Relaxed structures: ErOs2Si2

Films of ErOs2Si2 with (100) faces were cut to different thicknesses. Each has the bulk's composition, and bare surfaces. The in-plane lattice was held at the bulk's, and all atoms relaxed.

ErOs2Si2 (I4/mmm), spin-polarized, relaxed in PBEsol (our DFT code):
{"group": "I4/mmm", "cell": {"a": 4.115, "c": 9.659}, "sites": [["Er", "2a", 0, 0, 0], ["Os", "4d", 0, 0.5, 0.25], ["Si", "4e", 0, 0, 0.3735]]}

ErOs2Si2 (I4/mmm), spin-polarized, relaxed in r2SCAN (VASP):
{"group": "I4/mmm", "cell": {"a": 4.162, "c": 9.555}, "sites": [["Er", "2a", 0, 0, 0], ["Os", "4d", 0, 0.5, 0.25], ["Si", "4e", 0, 0, 0.3715]]}

ErOs2Si2 (I4/mmm), spin-polarized, relaxed in SCAN+rVV10 (VASP):
{"group": "I4/mmm", "cell": {"a": 4.13, "c": 9.437}, "sites": [["Er", "2a", 0, 0, 0], ["Os", "4d", 0, 0.5, 0.25], ["Si", "4e", 0, 0, 0.3726]]}

The (100) surface of ErOs2Si2 (I4/mmm), 4.1 Å film, spin-polarized, relaxed in PBEsol (our DFT code):
10
Lattice="9.6587 0 0 0 4.1152 0 0 0 15.0606" pbc="T T F"
Si 1.219 2.058 6.131
Si 8.44 2.058 6.131
Er 4.829 2.058 6.749
Os 2.376 0 6.81
Os 7.282 0 6.81
Er 0 0 8.311
Os 2.453 2.058 8.251
Os 7.206 2.058 8.251
Si 3.611 0 8.929
Si 6.048 0 8.929

The (100) surface of ErOs2Si2 (I4/mmm), 4.1 Å film, spin-polarized, relaxed in SCAN+rVV10 (VASP) (doubtful):
10
Lattice="9.438 0 0 0 4.1304 0 0 0 15.0606" pbc="T T F"
Si 1.212 2.065 6.072
Si 8.226 2.065 6.072
Er 4.719 2.065 6.732
Os 2.325 0 6.834
Os 7.113 0 6.834
Os 2.394 2.065 8.227
Os 7.044 2.065 8.227
Er 0 0 8.329
Si 3.507 0 8.989
Si 5.931 0 8.989

The (100) surface of ErOs2Si2 (I4/mmm), 6.2 Å film, spin-polarized, relaxed in PBEsol (our DFT code):
15
Lattice="9.6587 0 0 0 4.1152 0 0 0 17.1212" pbc="T T F"
Si 1.259 2.058 6.443
Si 8.4 2.058 6.443
Er 4.829 2.058 6.511
Os 2.425 0 6.581
Os 7.234 0 6.581
Er 0 0 8.561
Si 3.633 0 8.561
Si 6.026 0 8.561
Os 2.396 2.058 8.561
Os 7.263 2.058 8.561
Os 2.425 0 10.54
Os 7.234 0 10.54
Er 4.829 2.058 10.61
Si 1.259 2.058 10.679
Si 8.4 2.058 10.679

The (100) surface of ErOs2Si2 (I4/mmm), 6.2 Å film, spin-polarized, relaxed in r2SCAN (our DFT code):
15
Lattice="9.6253 0 0 0 4.1564 0 0 0 17.1212" pbc="T T F"
Si 1.272 2.078 6.446
Si 8.354 2.078 6.446
Er 4.813 2.078 6.521
Os 2.409 0 6.558
Os 7.216 0 6.558
Er 0 0 8.561
Si 3.594 0 8.561
Si 6.032 0 8.561
Os 2.399 2.078 8.561
Os 7.226 2.078 8.561
Os 2.409 0 10.563
Os 7.216 0 10.563
Er 4.813 2.078 10.6
Si 1.272 2.078 10.675
Si 8.354 2.078 10.675
